Relaxed structures: Nb4S3Se5

A uniaxial stress strained Nb4S3Se5 along [1-100]. Positive strain is tensile. The atoms and the rest of the lattice relaxed, so that the only stress is the imposed one.

Nb4S3Se5 (P3m1), -2.4% uniaxial strain along [1-100], relaxed in r2SCAN+D3(BJ) (doubtful: two programs disagree under rVV10):
{"group": "Cm", "cell": {"a": 5.767, "b": 3.443, "c": 25.375, "beta": 90.24}, "sites": [["Nb", "2a", 0.1678, 0.5, 0.6306], ["Nb", "2a", 0.1691, 0.5, 0.1241], ["Nb", "2a", 0.331, 0, 0.8784], ["Nb", "2a", 0.3321, 0, 0.3697], ["S", "2a", 0.1683, 0.5, 0.3105], ["S", "2a", 0.1689, 0.5, 0.9377], ["S", "2a", 0.3315, 0, 0.6897], ["Se", "2a", 0.1659, 0.5, 0.8109], ["Se", "2a", 0.169, 0.5, 0.4373], ["Se", "2a", 0.3308, 0, 0.5629], ["Se", "2a", 0.3317, 0, 0.0576], ["Se", "2a", 0.3339, 0, 0.1905]]}

Nb4S3Se5 (P3m1), -2.4% uniaxial strain along [1-100], relaxed in rVV10 (doubtful: two programs disagree under rVV10):
{"group": "Cm", "cell": {"a": 5.843, "b": 3.489, "c": 25.594, "beta": 90.24}, "sites": [["Nb", "2a", 0.1673, 0.5, 0.6309], ["Nb", "2a", 0.1683, 0.5, 0.1241], ["Nb", "2a", 0.3319, 0, 0.8785], ["Nb", "2a", 0.3327, 0, 0.3696], ["S", "2a", 0.1686, 0.5, 0.3102], ["S", "2a", 0.1695, 0.5, 0.9379], ["S", "2a", 0.3313, 0, 0.6902], ["Se", "2a", 0.1665, 0.5, 0.8101], ["Se", "2a", 0.1695, 0.5, 0.438], ["Se", "2a", 0.3304, 0, 0.5624], ["Se", "2a", 0.3309, 0, 0.0569], ["Se", "2a", 0.3332, 0, 0.1913]]}

Nb4S3Se5 (P3m1), -2.4% uniaxial strain along [1-100], relaxed in HSE06+D3(BJ):
{"group": "Cm", "cell": {"a": 5.658, "b": 3.376, "c": 24.446, "beta": 90.59}, "sites": [["Nb", "2a", 0.1692, 0.5, 0.6303], ["Nb", "2a", 0.1715, 0.5, 0.1243], ["Nb", "2a", 0.3295, 0, 0.8782], ["Nb", "2a", 0.3298, 0, 0.3701], ["S", "2a", 0.1656, 0.5, 0.3084], ["S", "2a", 0.1685, 0.5, 0.9398], ["S", "2a", 0.3332, 0, 0.6919], ["Se", "2a", 0.1629, 0.5, 0.8083], ["Se", "2a", 0.1686, 0.5, 0.44], ["Se", "2a", 0.3303, 0, 0.5602], ["Se", "2a", 0.3329, 0, 0.0552], ["Se", "2a", 0.338, 0, 0.1932]]}

Nb4S3Se5 (P3m1), -1.2% uniaxial strain along [1-100], relaxed in r2SCAN+D3(BJ) (doubtful: two programs disagree under rVV10):
{"group": "Cm", "cell": {"a": 5.838, "b": 3.426, "c": 25.342, "beta": 90.1}, "sites": [["Nb", "2a", 0.1672, 0.5, 0.6303], ["Nb", "2a", 0.1673, 0.5, 0.1215], ["Nb", "2a", 0.3325, 0, 0.3694], ["Nb", "2a", 0.333, 0, 0.8759], ["S", "2a", 0.1673, 0.5, 0.3103], ["S", "2a", 0.3319, 0, 0.0624], ["S", "2a", 0.3325, 0, 0.6894], ["Se", "2a", 0.1673, 0.5, 0.8096], ["Se", "2a", 0.1674, 0.5, 0.437], ["Se", "2a", 0.1682, 0.5, 0.9423], ["Se", "2a", 0.3322, 0, 0.5628], ["Se", "2a", 0.3332, 0, 0.189]]}

Nb4S3Se5 (P3m1), -1.2% uniaxial strain along [1-100], relaxed in rVV10 (doubtful: two programs disagree under rVV10):
{"group": "Cm", "cell": {"a": 5.915, "b": 3.471, "c": 25.556, "beta": 90.12}, "sites": [["Nb", "2a", 0.167, 0.5, 0.6304], ["Nb", "2a", 0.1675, 0.5, 0.1215], ["Nb", "2a", 0.3324, 0, 0.8759], ["Nb", "2a", 0.333, 0, 0.3691], ["S", "2a", 0.1677, 0.5, 0.3099], ["S", "2a", 0.3321, 0, 0.0622], ["S", "2a", 0.3324, 0, 0.6898], ["Se", "2a", 0.1666, 0.5, 0.8088], ["Se", "2a", 0.1677, 0.5, 0.943], ["Se", "2a", 0.1681, 0.5, 0.4376], ["Se", "2a", 0.3319, 0, 0.5621], ["Se", "2a", 0.3336, 0, 0.1898]]}

Nb4S3Se5 (P3m1), -1.2% uniaxial strain along [1-100], relaxed in HSE06+D3(BJ):
{"group": "Cm", "cell": {"a": 5.727, "b": 3.36, "c": 24.43, "beta": 90.26}, "sites": [["Nb", "2a", 0.167, 0.5, 0.6303], ["Nb", "2a", 0.1715, 0.5, 0.1243], ["Nb", "2a", 0.3304, 0, 0.8782], ["Nb", "2a", 0.3311, 0, 0.3701], ["S", "2a", 0.166, 0.5, 0.3085], ["S", "2a", 0.1666, 0.5, 0.9397], ["S", "2a", 0.3322, 0, 0.6918], ["Se", "2a", 0.1638, 0.5, 0.8084], ["Se", "2a", 0.1669, 0.5, 0.4399], ["Se", "2a", 0.3311, 0, 0.5603], ["Se", "2a", 0.3356, 0, 0.0554], ["Se", "2a", 0.3378, 0, 0.1931]]}

Nb4S3Se5 (P3m1), +1.2% uniaxial strain along [1-100], relaxed in r2SCAN+D3(BJ):
{"group": "Cm", "cell": {"a": 5.98, "b": 3.398, "c": 25.268, "beta": 90.07}, "sites": [["Nb", "2a", 0.1646, 0.5, 0.8785], ["Nb", "2a", 0.1664, 0.5, 0.3696], ["Nb", "2a", 0.3325, 0, 0.6307], ["Nb", "2a", 0.3364, 0, 0.1241], ["S", "2a", 0.1643, 0.5, 0.6895], ["S", "2a", 0.3333, 0, 0.9374], ["S", "2a", 0.3346, 0, 0.3107], ["Se", "2a", 0.1645, 0.5, 0.5632], ["Se", "2a", 0.1681, 0.5, 0.0579], ["Se", "2a", 0.1687, 0.5, 0.1903], ["Se", "2a", 0.3321, 0, 0.8111], ["Se", "2a", 0.3344, 0, 0.437]]}

Nb4S3Se5 (P3m1), +1.2% uniaxial strain along [1-100], relaxed in rVV10:
{"group": "Cm", "cell": {"a": 6.058, "b": 3.443, "c": 25.452, "beta": 90.11}, "sites": [["Nb", "2a", 0.1655, 0.5, 0.8786], ["Nb", "2a", 0.1659, 0.5, 0.3696], ["Nb", "2a", 0.3335, 0, 0.6309], ["Nb", "2a", 0.3351, 0, 0.1242], ["S", "2a", 0.1656, 0.5, 0.6899], ["S", "2a", 0.3339, 0, 0.3104], ["S", "2a", 0.3341, 0, 0.9377], ["Se", "2a", 0.1654, 0.5, 0.5624], ["Se", "2a", 0.1667, 0.5, 0.0571], ["Se", "2a", 0.1676, 0.5, 0.1912], ["Se", "2a", 0.3327, 0, 0.8102], ["Se", "2a", 0.334, 0, 0.4379]]}

Nb4S3Se5 (P3m1), +1.2% uniaxial strain along [1-100], relaxed in HSE06+D3(BJ):
{"group": "Cm", "cell": {"a": 5.866, "b": 3.335, "c": 24.366, "beta": 90.13}, "sites": [["Nb", "2a", 0.1661, 0.5, 0.37], ["Nb", "2a", 0.1667, 0.5, 0.8783], ["Nb", "2a", 0.3327, 0, 0.1243], ["Nb", "2a", 0.3347, 0, 0.6304], ["S", "2a", 0.1667, 0.5, 0.6915], ["S", "2a", 0.3337, 0, 0.3087], ["S", "2a", 0.335, 0, 0.9395], ["Se", "2a", 0.1643, 0.5, 0.0556], ["Se", "2a", 0.1654, 0.5, 0.1929], ["Se", "2a", 0.1663, 0.5, 0.5605], ["Se", "2a", 0.3338, 0, 0.8086], ["Se", "2a", 0.3345, 0, 0.4397]]}

Nb4S3Se5 (P3m1), +2.4% uniaxial strain along [1-100], relaxed in r2SCAN+D3(BJ):
{"group": "Cm", "cell": {"a": 6.051, "b": 3.386, "c": 25.226, "beta": 90.14}, "sites": [["Nb", "2a", 0.1631, 0.5, 0.8786], ["Nb", "2a", 0.1659, 0.5, 0.3695], ["Nb", "2a", 0.3321, 0, 0.6307], ["Nb", "2a", 0.3389, 0, 0.1242], ["S", "2a", 0.1626, 0.5, 0.6894], ["S", "2a", 0.3336, 0, 0.9373], ["S", "2a", 0.3354, 0, 0.3108], ["Se", "2a", 0.1628, 0.5, 0.5632], ["Se", "2a", 0.169, 0.5, 0.058], ["Se", "2a", 0.1703, 0.5, 0.1903], ["Se", "2a", 0.3312, 0, 0.8112], ["Se", "2a", 0.3351, 0, 0.4369]]}

Nb4S3Se5 (P3m1), +2.4% uniaxial strain along [1-100], relaxed in rVV10:
{"group": "Cm", "cell": {"a": 6.13, "b": 3.431, "c": 25.384, "beta": 90.15}, "sites": [["Nb", "2a", 0.1644, 0.5, 0.8786], ["Nb", "2a", 0.1661, 0.5, 0.3696], ["Nb", "2a", 0.3323, 0, 0.6308], ["Nb", "2a", 0.3372, 0, 0.1242], ["S", "2a", 0.163, 0.5, 0.6898], ["S", "2a", 0.3348, 0, 0.9377], ["S", "2a", 0.3355, 0, 0.3105], ["Se", "2a", 0.1632, 0.5, 0.5624], ["Se", "2a", 0.1673, 0.5, 0.0571], ["Se", "2a", 0.1686, 0.5, 0.1911], ["Se", "2a", 0.3323, 0, 0.8103], ["Se", "2a", 0.3353, 0, 0.4379]]}

Nb4S3Se5 (P3m1), +2.4% uniaxial strain along [1-100], relaxed in HSE06+D3(BJ):
{"group": "Cm", "cell": {"a": 5.936, "b": 3.324, "c": 24.324, "beta": 90.14}, "sites": [["Nb", "2a", 0.1656, 0.5, 0.8783], ["Nb", "2a", 0.1671, 0.5, 0.3699], ["Nb", "2a", 0.3329, 0, 0.6304], ["Nb", "2a", 0.3348, 0, 0.1243], ["S", "2a", 0.1636, 0.5, 0.6914], ["S", "2a", 0.3353, 0, 0.9394], ["S", "2a", 0.336, 0, 0.3088], ["Se", "2a", 0.1636, 0.5, 0.5606], ["Se", "2a", 0.1651, 0.5, 0.0557], ["Se", "2a", 0.1663, 0.5, 0.1928], ["Se", "2a", 0.3337, 0, 0.8087], ["Se", "2a", 0.3363, 0, 0.4396]]}

Nb4S3Se5 (P3m1), +2.4% uniaxial strain along [1-100], other dimensions held, relaxed in r2SCAN+D3(BJ) (doubtful: two programs disagree under rVV10):
{"group": "Cm", "cell": {"a": 6.051, "b": 3.412, "c": 25.303, "beta": 90.0}, "sites": [["Nb", "2a", 0.163, 0.5, 0.8787], ["Nb", "2a", 0.1666, 0.5, 0.3694], ["Nb", "2a", 0.3322, 0, 0.6307], ["Nb", "2a", 0.3381, 0, 0.1241], ["S", "2a", 0.1629, 0.5, 0.6891], ["S", "2a", 0.3324, 0, 0.9371], ["S", "2a", 0.3359, 0, 0.311], ["Se", "2a", 0.1641, 0.5, 0.5635], ["Se", "2a", 0.1694, 0.5, 0.0583], ["Se", "2a", 0.1694, 0.5, 0.1899], ["Se", "2a", 0.3313, 0, 0.8116], ["Se", "2a", 0.3347, 0, 0.4365]]}

Nb4S3Se5 (P3m1), +2.4% uniaxial strain along [1-100], other dimensions held, relaxed in rVV10 (doubtful: two programs disagree under rVV10):
{"group": "Cm", "cell": {"a": 6.13, "b": 3.456, "c": 25.509, "beta": 90.0}, "sites": [["Nb", "2a", 0.1649, 0.5, 0.8787], ["Nb", "2a", 0.1667, 0.5, 0.3694], ["Nb", "2a", 0.3328, 0, 0.6309], ["Nb", "2a", 0.3355, 0, 0.1242], ["S", "2a", 0.1637, 0.5, 0.6894], ["S", "2a", 0.334, 0, 0.9373], ["S", "2a", 0.3358, 0, 0.3108], ["Se", "2a", 0.1648, 0.5, 0.5628], ["Se", "2a", 0.1669, 0.5, 0.0575], ["Se", "2a", 0.167, 0.5, 0.1907], ["Se", "2a", 0.3331, 0, 0.8108], ["Se", "2a", 0.3348, 0, 0.4374]]}

Nb4S3Se5 (P3m1), +2.4% uniaxial strain along [1-100], other dimensions held, relaxed in HSE06+D3(BJ):
{"group": "Cm", "cell": {"a": 5.936, "b": 3.347, "c": 24.405, "beta": 90.0}, "sites": [["Nb", "2a", 0.1668, 0.5, 0.8784], ["Nb", "2a", 0.1671, 0.5, 0.3699], ["Nb", "2a", 0.3325, 0, 0.1243], ["Nb", "2a", 0.3338, 0, 0.6304], ["S", "2a", 0.1647, 0.5, 0.6911], ["S", "2a", 0.3352, 0, 0.9391], ["S", "2a", 0.3357, 0, 0.3091], ["Se", "2a", 0.164, 0.5, 0.1925], ["Se", "2a", 0.1641, 0.5, 0.056], ["Se", "2a", 0.1656, 0.5, 0.5609], ["Se", "2a", 0.3351, 0, 0.809], ["Se", "2a", 0.3353, 0, 0.4392]]}
